Relaxed structures: GaAl2Sb3

In GaAl2Sb3, every Ga atom was replaced by B or In. Each began in the structure of GaAl2Sb3, and the atoms and the lattice relaxed within its symmetry.

GaAl2Sb3 (I-4m2), relaxed in LDA (CP2K):
{"group": "I-4m2", "cell": {"a": 4.31, "c": 18.211}, "sites": [["Al", "4e", 0, 0, 0.3338], ["Ga", "2a", 0, 0, 0], ["Sb", "2d", 0, 0.5, 0.75], ["Sb", "4f", 0, 0.5, 0.0828]]}

InAl2Sb3 (I-4m2), held on the lattice of GaAl2Sb3, relaxed in r2SCAN (VASP):
{"group": "I-4m2", "cell": {"a": 4.367, "c": 18.471}, "sites": [["Al", "4e", 0, 0, 0.3302], ["In", "2a", 0, 0, 0], ["Sb", "2d", 0, 0.5, 0.75], ["Sb", "4f", 0, 0.5, 0.0907]]}

InAl2Sb3 (I-4m2), held on the lattice of GaAl2Sb3, relaxed in PBEsol (VASP):
{"group": "I-4m2", "cell": {"a": 4.356, "c": 18.405}, "sites": [["Al", "4e", 0, 0, 0.3303], ["In", "2a", 0, 0, 0], ["Sb", "2d", 0, 0.5, 0.75], ["Sb", "4f", 0, 0.5, 0.0905]]}
